Orthorhombic Ta2NbMoS8 from first principles

This crystal was built from Ta2WVS8 (Pmm2; itself made from WS2 by substitution) by replacing W by Nb, then replacing V by Mo.

We optimised the atoms and lattice with plane-wave r2SCAN+D3(BJ) in our DFT code, keeping the symmetry. For comparison we relaxed it with the hybrid HSE06+D3(BJ) (our DFT code) and rVV10 (our DFT code).

Computing times, on virtual CPUs of a shared AMD EPYC server
Method | k-points | One run
r2SCAN+D3(BJ) (our DFT code) | 9×3×5 | 82 s on 1 CPU
rVV10 (our DFT code) | 9×3×5 | 48 s on 1 CPU
r2SCAN+rVV10 (our DFT code) | 9×3×5 | 66 s on 1 CPU
TM (VASP) | 9×3×5 | not given
HSE06+D3(BJ) (our DFT code) | 9×3×5 | 1.7 min on 4 CPUs
One run is the wall time to compute the 12-atom cell from scratch, at fixed geometry with those k-points, plus any analysis of its bands, orbitals and charges, which differs between methods.

The formation energy's elemental references include the S8 molecule. HSE06+D3(BJ) (our DFT code): In tests on layered crystals, this functional made a layer's own lattice about 1% too small, and put the layers about 3% too close. HSE06+D3(BJ) tends to make a metal's bands too wide and its moments too large, so a GGA is often nearer to measurement. The density of states is a broadened average over interpolated bands, and can be 20% or more from the value at the Fermi level itself.

{"space_group": "Pmm2 (No. 25)", "abc_angstrom": [3.29, 12.238, 5.714], "angles": [90, 90, 90], "sites": [["S", "2h", 0.5, 0.3741, 0.8366], ["S", "2h", 0.5, 0.126, 0.1666], ["S", "2g", 0, 0.3763, 0.3293], ["S", "2g", 0, 0.1291, 0.6662], ["Mo", "1d", 0.5, 0.5, 0.1648], ["Ta", "1a", 0, 0, 0.3409], ["Ta", "1b", 0, 0.5, 0.6706], ["Nb", "1c", 0.5, 0, 0.8264]]}

At 0 K, r2SCAN+D3(BJ) finds no imaginary vibration at the zone centre.

Method | Formation energy (eV/atom) | Volume per atom (Å³) | Bulk modulus (GPa) | Density of states within 0.4 eV of E_F (states/eV per atom)
r2SCAN+D3(BJ) | −1.219 | 19.17 | n/a | 0.51
HSE06+D3(BJ) | −1.214 | 17.95 | n/a | 0.37
rVV10 | −1.103 | 19.78 | 54 | 0.58

It has no band gap in r2SCAN+D3(BJ), and the states at the Fermi level are mainly Ta d, Nb d and S p. It has none in HSE06+D3(BJ) either.